Relaxed structures: In3GaSe2S2

The amount of Br in In3GaSe2S2 was varied, by putting it in place of one Se atom (next to 3 In) in cells of 32 and 16 atoms. In each cell the atoms and the lattice relaxed.

In3GaSe2S2 (Pm), relaxed in PBEsol+D3 (SIESTA):
{"group": "Pm", "cell": {"a": 6.724, "b": 3.859, "c": 8.295, "beta": 105.28}, "sites": [["Ga", "1b", 0.4985, 0.5, 0.99], ["In", "1a", 0.0015, 0, 0.0037], ["In", "1a", 0.1194, 0, 0.3478], ["In", "1b", 0.5983, 0.5, 0.3169], ["S", "1a", 0.6126, 0, 0.8672], ["S", "1b", 0.3374, 0.5, 0.4895], ["Se", "1a", 0.8193, 0, 0.4954], ["Se", "1b", 0.1285, 0.5, 0.8357]]}

Br substituting for Se (next to 3 In) in In3GaSe2S2 (Pm), 12.5% Br, relaxed in r2SCAN+D3(BJ) (VASP):
32
Lattice="4.5257 0 8.2408 -6.7472 7.7364 -0.0228 -6.7472 -7.7364 -0.0228" pbc="T T T"
In -6.743 -3.87 0.039
In -6.743 3.87 0.039
In 0.002 0 0.074
In -10.268 -2.101 2.471
In -10.268 2.101 2.471
In -3.4 -1.935 2.607
In -3.4 1.935 2.607
In -6.515 0 2.707
In -6.719 -3.863 2.817
In 0.039 0 2.844
In -6.719 3.863 2.817
Br -9.027 0 3.886
S -5.559 -5.803 3.953
Se -2.303 -3.892 4.027
S -5.574 -1.933 3.959
Se -2.295 0 4.021
S -5.574 1.933 3.959
Se -2.303 3.892 4.027
S -5.559 5.803 3.953
Se -7.762 -1.929 6.934
Se -7.762 1.929 6.934
Se -0.974 -1.953 6.967
Se -0.974 1.953 6.967
S -4.543 -3.877 7.224
S -4.56 0 7.207
S -4.543 3.877 7.224
S 2.202 0 7.271
Ga -5.596 -1.943 8.081
Ga -5.596 1.943 8.081
Ga 1.163 -1.933 8.199
In -2.223 0 8.187
Ga 1.163 1.933 8.199

Br substituting for Se (next to 3 In) in In3GaSe2S2 (Pm), 12.5% Br, relaxed in rev-vdW-DF2 (VASP):
32
Lattice="4.5702 0 8.2138 -6.8066 7.7881 -0.0266 -6.8066 -7.7881 -0.0266" pbc="T T T"
In -6.796 -3.895 0.03
In -6.796 3.895 0.03
In 0.01 0 0.067
In -10.363 -2.115 2.464
In -10.363 2.115 2.464
In -3.426 -1.948 2.611
In -3.426 1.948 2.611
In -6.585 0 2.713
In -6.79 -3.887 2.831
In -6.79 3.887 2.831
In 0.033 0 2.86
Br -9.123 0 3.906
S -5.608 -5.839 3.977
S -5.617 -1.946 3.978
S -5.617 1.946 3.978
S -5.608 5.839 3.977
Se -2.336 -3.919 4.062
Se -2.323 0 4.056
Se -2.336 3.919 4.062
Se -0.972 -1.97 6.892
Se -7.825 -1.944 6.857
Se -7.825 1.944 6.857
Se -0.972 1.97 6.892
S -4.584 0 7.133
S -4.566 -3.907 7.152
S 2.237 0 7.205
S -4.566 3.907 7.152
Ga -5.638 -1.958 8.021
Ga -5.638 1.958 8.021
In -2.228 0 8.139
Ga 1.182 -1.945 8.154
Ga 1.182 1.945 8.154

Br substituting for Se (next to 3 In) in In3GaSe2S2 (Pm), 12.5% Br, relaxed in PBEsol+D3 (SIESTA):
32
Lattice="4.5269 0 8.0245 -6.744 7.725 -0.025 -6.744 -7.725 -0.025" pbc="T T T"
In -6.74 -3.866 0.028
In -6.74 3.866 0.028
In 0.001 0 0.06
In -3.536 -5.621 2.432
In -3.536 5.621 2.432
In -3.41 -1.938 2.549
In -3.41 1.938 2.549
In -6.509 0 2.691
In -6.706 -3.866 2.792
In 0.045 0 2.818
In -6.706 3.866 2.792
Br -9.044 0 3.819
S -5.544 -5.8 3.957
Se -2.311 -3.887 3.999
S -5.558 -1.937 3.958
Se -2.309 0 3.986
S -5.558 1.937 3.958
Se -2.311 3.887 3.999
S -5.544 5.8 3.957
Se -0.978 -1.95 6.695
Se -7.766 -1.926 6.654
Se -7.766 1.926 6.654
Se -0.978 1.95 6.695
S -4.523 -3.875 6.933
S -4.539 0 6.916
S -4.523 3.875 6.933
S 2.219 0 6.982
Ga -5.584 -1.94 7.818
Ga -5.584 1.94 7.818
Ga 1.174 -1.929 7.943
Ga 1.174 1.929 7.943
In -2.22 0 7.967

Br substituting for Se (next to 3 In) in In3GaSe2S2 (Pm), 25% Br, relaxed in r2SCAN+D3(BJ) (VASP):
16
Lattice="0 -7.7328 0 6.7324 -3.8664 -0.0042 -2.2491 3.8664 8.2692" pbc="T T T"
In 0.023 -3.866 0.031
In 0.02 0 0.092
In 3.156 -5.479 2.519
In 3.156 -2.254 2.519
In 0.178 -3.866 2.785
In 0.024 0 2.866
Br 4.37 -7.733 3.88
S 1.148 -5.815 4.03
S 1.148 -1.917 4.03
Se 4.49 -3.866 4.137
Se -1.01 -1.946 7.031
Se -1.01 1.946 7.031
S 2.189 -3.866 7.233
S 2.187 0 7.283
Ga 1.165 -5.786 8.193
Ga 1.165 -1.947 8.193

Br substituting for Se (next to 3 In) in In3GaSe2S2 (Pm), 25% Br, relaxed in rev-vdW-DF2 (VASP):
16
Lattice="0 -7.8194 0 6.7943 -3.9097 -0.0113 -2.2786 3.9097 8.2245" pbc="T T T"
In 0.037 -3.91 0.02
In 0.023 0 0.085
In 3.193 -5.563 2.513
In 3.193 -2.256 2.513
In 0.155 -3.91 2.802
In 0.019 0 2.88
Br 4.384 -7.819 3.899
S 1.161 -5.874 4.046
S 1.161 -1.945 4.046
Se 4.515 -3.91 4.15
Se -1.037 -1.969 6.945
Se -1.037 1.969 6.945
S 2.215 -3.91 7.166
S 2.204 0 7.196
Ga 1.172 -5.856 8.107
Ga 1.172 -1.963 8.107

Br substituting for Se (next to 3 In) in In3GaSe2S2 (Pm), 25% Br, relaxed in PBEsol+D3 (SIESTA):
16
Lattice="0 -7.7171 0 6.7296 -3.8585 -0.0047 -2.2488 3.8585 8.0423" pbc="T T T"
In 0.015 -3.859 0.034
In 0.012 0 0.067
In 3.145 -5.463 2.464
In 3.145 -2.254 2.464
In 0.183 -3.859 2.775
In 0.034 0 2.826
Br 4.349 -7.717 3.818
S 1.162 -5.809 4.029
S 1.162 -1.908 4.029
Se 4.486 -3.859 4.107
Se -1.022 -1.938 6.75
Se -1.022 1.938 6.75
S 2.201 -3.859 6.937
S 2.194 0 6.979
Ga 1.17 -5.772 7.925
Ga 1.17 -1.945 7.925
